Relaxed structures: Ga2B4As3Sb3

In Ga2B4As3Sb3, every Ga atom was replaced by Al or In. Each began in the structure of Ga2B4As3Sb3, and the atoms and the lattice relaxed within its symmetry.

Ga2B4As3Sb3 (P3m1), relaxed in LDA (VASP):
{"group": "P3m1", "cell": {"a": 3.717, "c": 18.398}, "sites": [["As", "1a", 0, 0, 0.9891], ["As", "1b", "1/3", "2/3", 0.6611], ["As", "1c", "2/3", "1/3", 0.8074], ["B", "1a", 0, 0, 0.3864], ["B", "1b", "1/3", "2/3", 0.5495], ["B", "1c", "2/3", "1/3", 0.2235], ["B", "1c", "2/3", "1/3", 0.6957], ["Ga", "1a", 0, 0, 0.8585], ["Ga", "1b", "1/3", "2/3", 0.0407], ["Sb", "1a", 0, 0, 0.509], ["Sb", "1b", "1/3", "2/3", 0.1828], ["Sb", "1c", "2/3", "1/3", 0.3462]]}

Ga2B4As3Sb3 (P3m1), relaxed in r2SCAN+SOC (our DFT code):
{"group": "P3m1", "cell": {"a": 3.753, "c": 18.556}, "sites": [["As", "1a", 0, 0, 0.9891], ["As", "1b", "1/3", "2/3", 0.661], ["As", "1c", "2/3", "1/3", 0.8077], ["B", "1a", 0, 0, 0.3864], ["B", "1b", "1/3", "2/3", 0.5495], ["B", "1c", "2/3", "1/3", 0.2235], ["B", "1c", "2/3", "1/3", 0.6962], ["Ga", "1a", 0, 0, 0.8583], ["Ga", "1b", "1/3", "2/3", 0.0402], ["Sb", "1a", 0, 0, 0.509], ["Sb", "1b", "1/3", "2/3", 0.1828], ["Sb", "1c", "2/3", "1/3", 0.3462]]}

Ga2B4As3Sb3 (P3m1), relaxed in CAM-B3LYP+SOC (our DFT code):
{"group": "P3m1", "cell": {"a": 3.746, "c": 18.537}, "sites": [["As", "1a", 0, 0, 0.9894], ["As", "1b", "1/3", "2/3", 0.6608], ["As", "1c", "2/3", "1/3", 0.8079], ["B", "1a", 0, 0, 0.3863], ["B", "1b", "1/3", "2/3", 0.5491], ["B", "1c", "2/3", "1/3", 0.2236], ["B", "1c", "2/3", "1/3", 0.6962], ["Ga", "1a", 0, 0, 0.8583], ["Ga", "1b", "1/3", "2/3", 0.0405], ["Sb", "1a", 0, 0, 0.5087], ["Sb", "1b", "1/3", "2/3", 0.183], ["Sb", "1c", "2/3", "1/3", 0.3461]]}

Al2B4As3Sb3 (P3m1), relaxed in PBEsol (our DFT code) (doubtful: two programs disagree under PBEsol):
{"group": "P3m1", "cell": {"a": 3.734, "c": 18.625}, "sites": [["Al", "1a", 0, 0, 0.8576], ["Al", "1b", "1/3", "2/3", 0.0414], ["As", "1a", 0, 0, 0.9885], ["As", "1b", "1/3", "2/3", 0.6596], ["As", "1c", "2/3", "1/3", 0.8052], ["B", "1a", 0, 0, 0.3872], ["B", "1b", "1/3", "2/3", 0.5488], ["B", "1c", "2/3", "1/3", 0.226], ["B", "1c", "2/3", "1/3", 0.694], ["Sb", "1a", 0, 0, 0.5088], ["Sb", "1b", "1/3", "2/3", 0.1853], ["Sb", "1c", "2/3", "1/3", 0.3475]]}

Al2B4As3Sb3 (P3m1), relaxed in LDA (VASP):
{"group": "P3m1", "cell": {"a": 3.719, "c": 18.544}, "sites": [["Al", "1a", 0, 0, 0.8576], ["Al", "1b", "1/3", "2/3", 0.0412], ["As", "1a", 0, 0, 0.9884], ["As", "1b", "1/3", "2/3", 0.6598], ["As", "1c", "2/3", "1/3", 0.8054], ["B", "1a", 0, 0, 0.3873], ["B", "1b", "1/3", "2/3", 0.5491], ["B", "1c", "2/3", "1/3", 0.2258], ["B", "1c", "2/3", "1/3", 0.6941], ["Sb", "1a", 0, 0, 0.5089], ["Sb", "1b", "1/3", "2/3", 0.1851], ["Sb", "1c", "2/3", "1/3", 0.3475]]}

Al2B4As3Sb3 (P3m1), relaxed in r2SCAN+SOC (our DFT code):
{"group": "P3m1", "cell": {"a": 3.754, "c": 18.656}, "sites": [["Al", "1a", 0, 0, 0.8578], ["Al", "1b", "1/3", "2/3", 0.0402], ["As", "1a", 0, 0, 0.9885], ["As", "1b", "1/3", "2/3", 0.6601], ["As", "1c", "2/3", "1/3", 0.8066], ["B", "1a", 0, 0, 0.387], ["B", "1b", "1/3", "2/3", 0.5492], ["B", "1c", "2/3", "1/3", 0.2252], ["B", "1c", "2/3", "1/3", 0.6951], ["Sb", "1a", 0, 0, 0.5089], ["Sb", "1b", "1/3", "2/3", 0.1842], ["Sb", "1c", "2/3", "1/3", 0.3471]]}

Al2B4As3Sb3 (P3m1), relaxed in HSE06 (our DFT code):
{"group": "P3m1", "cell": {"a": 3.74, "c": 18.631}, "sites": [["Al", "1a", 0, 0, 0.8577], ["Al", "1b", "1/3", "2/3", 0.0411], ["As", "1a", 0, 0, 0.9886], ["As", "1b", "1/3", "2/3", 0.6597], ["As", "1c", "2/3", "1/3", 0.8058], ["B", "1a", 0, 0, 0.3871], ["B", "1b", "1/3", "2/3", 0.5488], ["B", "1c", "2/3", "1/3", 0.2258], ["B", "1c", "2/3", "1/3", 0.6943], ["Sb", "1a", 0, 0, 0.5087], ["Sb", "1b", "1/3", "2/3", 0.1851], ["Sb", "1c", "2/3", "1/3", 0.3473]]}

Al2B4As3Sb3 (P3m1), relaxed in CAM-B3LYP+SOC (our DFT code):
{"group": "P3m1", "cell": {"a": 3.744, "c": 18.614}, "sites": [["Al", "1a", 0, 0, 0.8579], ["Al", "1b", "1/3", "2/3", 0.0402], ["As", "1a", 0, 0, 0.9888], ["As", "1b", "1/3", "2/3", 0.6602], ["As", "1c", "2/3", "1/3", 0.8071], ["B", "1a", 0, 0, 0.3868], ["B", "1b", "1/3", "2/3", 0.549], ["B", "1c", "2/3", "1/3", 0.2249], ["B", "1c", "2/3", "1/3", 0.6954], ["Sb", "1a", 0, 0, 0.5087], ["Sb", "1b", "1/3", "2/3", 0.184], ["Sb", "1c", "2/3", "1/3", 0.3468]]}

In2B4As3Sb3 (P3m1), relaxed in PBEsol (our DFT code):
{"group": "P3m1", "cell": {"a": 3.803, "c": 19.299}, "sites": [["As", "1a", 0, 0, 0.9876], ["As", "1b", "1/3", "2/3", 0.6521], ["As", "1c", "2/3", "1/3", 0.7908], ["B", "1a", 0, 0, 0.39], ["B", "1b", "1/3", "2/3", 0.545], ["B", "1c", "2/3", "1/3", 0.2352], ["B", "1c", "2/3", "1/3", 0.6845], ["In", "1a", 0, 0, 0.8545], ["In", "1b", "1/3", "2/3", 0.0521], ["Sb", "1a", 0, 0, 0.5076], ["Sb", "1b", "1/3", "2/3", 0.1976], ["Sb", "1c", "2/3", "1/3", 0.353]]}

In2B4As3Sb3 (P3m1), relaxed in LDA (VASP):
{"group": "P3m1", "cell": {"a": 3.785, "c": 19.171}, "sites": [["As", "1a", 0, 0, 0.9877], ["As", "1b", "1/3", "2/3", 0.6526], ["As", "1c", "2/3", "1/3", 0.7915], ["B", "1a", 0, 0, 0.3898], ["B", "1b", "1/3", "2/3", 0.5453], ["B", "1c", "2/3", "1/3", 0.2345], ["B", "1c", "2/3", "1/3", 0.685], ["In", "1a", 0, 0, 0.8548], ["In", "1b", "1/3", "2/3", 0.0516], ["Sb", "1a", 0, 0, 0.5078], ["Sb", "1b", "1/3", "2/3", 0.1969], ["Sb", "1c", "2/3", "1/3", 0.3527]]}

In2B4As3Sb3 (P3m1), relaxed in r2SCAN+SOC (our DFT code):
{"group": "P3m1", "cell": {"a": 3.836, "c": 19.337}, "sites": [["As", "1a", 0, 0, 0.9877], ["As", "1b", "1/3", "2/3", 0.6528], ["As", "1c", "2/3", "1/3", 0.7923], ["B", "1a", 0, 0, 0.3899], ["B", "1b", "1/3", "2/3", 0.5456], ["B", "1c", "2/3", "1/3", 0.2345], ["B", "1c", "2/3", "1/3", 0.6861], ["In", "1a", 0, 0, 0.8541], ["In", "1b", "1/3", "2/3", 0.0503], ["Sb", "1a", 0, 0, 0.5079], ["Sb", "1b", "1/3", "2/3", 0.1964], ["Sb", "1c", "2/3", "1/3", 0.3525]]}

In2B4As3Sb3 (P3m1), relaxed in HSE06 (our DFT code):
{"group": "P3m1", "cell": {"a": 3.821, "c": 19.294}, "sites": [["As", "1a", 0, 0, 0.9879], ["As", "1b", "1/3", "2/3", 0.6525], ["As", "1c", "2/3", "1/3", 0.792], ["B", "1a", 0, 0, 0.3899], ["B", "1b", "1/3", "2/3", 0.5452], ["B", "1c", "2/3", "1/3", 0.2348], ["B", "1c", "2/3", "1/3", 0.6855], ["In", "1a", 0, 0, 0.8541], ["In", "1b", "1/3", "2/3", 0.0509], ["Sb", "1a", 0, 0, 0.5076], ["Sb", "1b", "1/3", "2/3", 0.197], ["Sb", "1c", "2/3", "1/3", 0.3526]]}

Al2B4As3Sb3 (P3m1), held on the lattice of Ga2B4As3Sb3, relaxed in r2SCAN (our DFT code):
{"group": "P3m1", "cell": {"a": 3.754, "c": 18.556}, "sites": [["Al", "1a", 0, 0, 0.8578], ["Al", "1b", "1/3", "2/3", 0.0401], ["As", "1a", 0, 0, 0.9887], ["As", "1b", "1/3", "2/3", 0.6602], ["As", "1c", "2/3", "1/3", 0.8069], ["B", "1a", 0, 0, 0.3868], ["B", "1b", "1/3", "2/3", 0.5491], ["B", "1c", "2/3", "1/3", 0.225], ["B", "1c", "2/3", "1/3", 0.6951], ["Sb", "1a", 0, 0, 0.509], ["Sb", "1b", "1/3", "2/3", 0.1841], ["Sb", "1c", "2/3", "1/3", 0.347]]}

Al2B4As3Sb3 (P3m1), held on the lattice of Ga2B4As3Sb3, relaxed in PBEsol (our DFT code):
{"group": "P3m1", "cell": {"a": 3.735, "c": 18.501}, "sites": [["Al", "1a", 0, 0, 0.8577], ["Al", "1b", "1/3", "2/3", 0.0413], ["As", "1a", 0, 0, 0.9887], ["As", "1b", "1/3", "2/3", 0.6598], ["As", "1c", "2/3", "1/3", 0.8056], ["B", "1a", 0, 0, 0.387], ["B", "1b", "1/3", "2/3", 0.5487], ["B", "1c", "2/3", "1/3", 0.2257], ["B", "1c", "2/3", "1/3", 0.694], ["Sb", "1a", 0, 0, 0.5088], ["Sb", "1b", "1/3", "2/3", 0.1852], ["Sb", "1c", "2/3", "1/3", 0.3475]]}

Al2B4As3Sb3 (P3m1), held on the lattice of Ga2B4As3Sb3, relaxed in LDA (VASP):
{"group": "P3m1", "cell": {"a": 3.717, "c": 18.394}, "sites": [["Al", "1a", 0, 0, 0.8577], ["Al", "1b", "1/3", "2/3", 0.0411], ["As", "1a", 0, 0, 0.9887], ["As", "1b", "1/3", "2/3", 0.66], ["As", "1c", "2/3", "1/3", 0.8058], ["B", "1a", 0, 0, 0.387], ["B", "1b", "1/3", "2/3", 0.5489], ["B", "1c", "2/3", "1/3", 0.2255], ["B", "1c", "2/3", "1/3", 0.694], ["Sb", "1a", 0, 0, 0.509], ["Sb", "1b", "1/3", "2/3", 0.185], ["Sb", "1c", "2/3", "1/3", 0.3474]]}

Al2B4As3Sb3 (P3m1), held on the lattice of Ga2B4As3Sb3, relaxed in r2SCAN+SOC (our DFT code):
{"group": "P3m1", "cell": {"a": 3.754, "c": 18.553}, "sites": [["Al", "1a", 0, 0, 0.8578], ["Al", "1b", "1/3", "2/3", 0.0401], ["As", "1a", 0, 0, 0.9887], ["As", "1b", "1/3", "2/3", 0.6602], ["As", "1c", "2/3", "1/3", 0.8069], ["B", "1a", 0, 0, 0.3868], ["B", "1b", "1/3", "2/3", 0.5491], ["B", "1c", "2/3", "1/3", 0.225], ["B", "1c", "2/3", "1/3", 0.6951], ["Sb", "1a", 0, 0, 0.5089], ["Sb", "1b", "1/3", "2/3", 0.1842], ["Sb", "1c", "2/3", "1/3", 0.347]]}

Al2B4As3Sb3 (P3m1), held on the lattice of Ga2B4As3Sb3, relaxed in HSE06 (our DFT code):
{"group": "P3m1", "cell": {"a": 3.743, "c": 18.541}, "sites": [["Al", "1a", 0, 0, 0.8577], ["Al", "1b", "1/3", "2/3", 0.041], ["As", "1a", 0, 0, 0.9888], ["As", "1b", "1/3", "2/3", 0.6598], ["As", "1c", "2/3", "1/3", 0.8061], ["B", "1a", 0, 0, 0.3869], ["B", "1b", "1/3", "2/3", 0.5487], ["B", "1c", "2/3", "1/3", 0.2255], ["B", "1c", "2/3", "1/3", 0.6943], ["Sb", "1a", 0, 0, 0.5088], ["Sb", "1b", "1/3", "2/3", 0.185], ["Sb", "1c", "2/3", "1/3", 0.3473]]}
